Relaxed structures: Sn3S4Se2

In Sn3S4Se2, one Se atom in 8 was replaced by P or Br. All runs used one cell of 36 atoms, in which the atoms and the lattice relaxed.

Sn3S4Se2 (P-3m1), relaxed in PBE+D3(BJ) (VASP):
{"group": "P-3m1", "cell": {"a": 3.726, "c": 17.741}, "sites": [["S", "2d", "1/3", "2/3", 0.5822], ["S", "2d", "1/3", "2/3", 0.9208], ["Se", "2d", "1/3", "2/3", 0.2532], ["Sn", "1b", 0, 0, 0.5], ["Sn", "2c", 0, 0, 0.1617]]}

P substituting for Se in Sn3S4Se2 (P-3m1), 1 in 8, spin-polarized, relaxed in PBE+D3(BJ) (VASP):
{"group": "P3m1", "cell": {"a": 7.411, "c": 17.851}, "sites": [["P", "1a", 0, 0, 0.5739], ["S", "1a", 0, 0, 0.2434], ["S", "1a", 0, 0, 0.9055], ["S", "1b", "1/3", "2/3", 0.4077], ["S", "1b", "1/3", "2/3", 0.7426], ["S", "3d", 0.0009, 0.5005, 0.9054], ["S", "3d", 0.3324, 0.1662, 0.4079], ["S", "3d", 0.3379, 0.169, 0.7483], ["S", "3d", 0.5002, 0.0003, 0.2437], ["Se", "1b", "1/3", "2/3", 0.0794], ["Se", "3d", 0.3339, 0.167, 0.0791], ["Se", "3d", 0.5013, 0.0025, 0.5708], ["Sn", "1c", "2/3", "1/3", 0.3262], ["Sn", "1c", "2/3", "1/3", 0.6648], ["Sn", "1c", "2/3", "1/3", 0.9874], ["Sn", "3d", 0.1626, 0.3253, 0.6638], ["Sn", "3d", 0.1666, 0.3332, 0.3256], ["Sn", "3d", 0.1667, 0.3335, 0.988]]}

Br substituting for Se in Sn3S4Se2 (P-3m1), 1 in 8, relaxed in PBE+D3(BJ) (VASP):
{"group": "P3m1", "cell": {"a": 7.462, "c": 17.813}, "sites": [["Br", "1a", 0, 0, 0.5672], ["S", "1a", 0, 0, 0.2421], ["S", "1a", 0, 0, 0.9056], ["S", "1b", "1/3", "2/3", 0.406], ["S", "1b", "1/3", "2/3", 0.7541], ["S", "3d", 0.0004, 0.5002, 0.2417], ["S", "3d", 0.3291, 0.1645, 0.7464], ["S", "3d", 0.3348, 0.1674, 0.4058], ["S", "3d", 0.5007, 0.0015, 0.9056], ["Se", "1b", "1/3", "2/3", 0.0788], ["Se", "3d", 0.0019, 0.501, 0.5735], ["Se", "3d", 0.3327, 0.1664, 0.0793], ["Sn", "1c", "2/3", "1/3", 0.3231], ["Sn", "1c", "2/3", "1/3", 0.6636], ["Sn", "1c", "2/3", "1/3", 0.9889], ["Sn", "3d", 0.1665, 0.3331, 0.988], ["Sn", "3d", 0.1667, 0.3335, 0.3238], ["Sn", "3d", 0.1729, 0.3457, 0.6691]]}
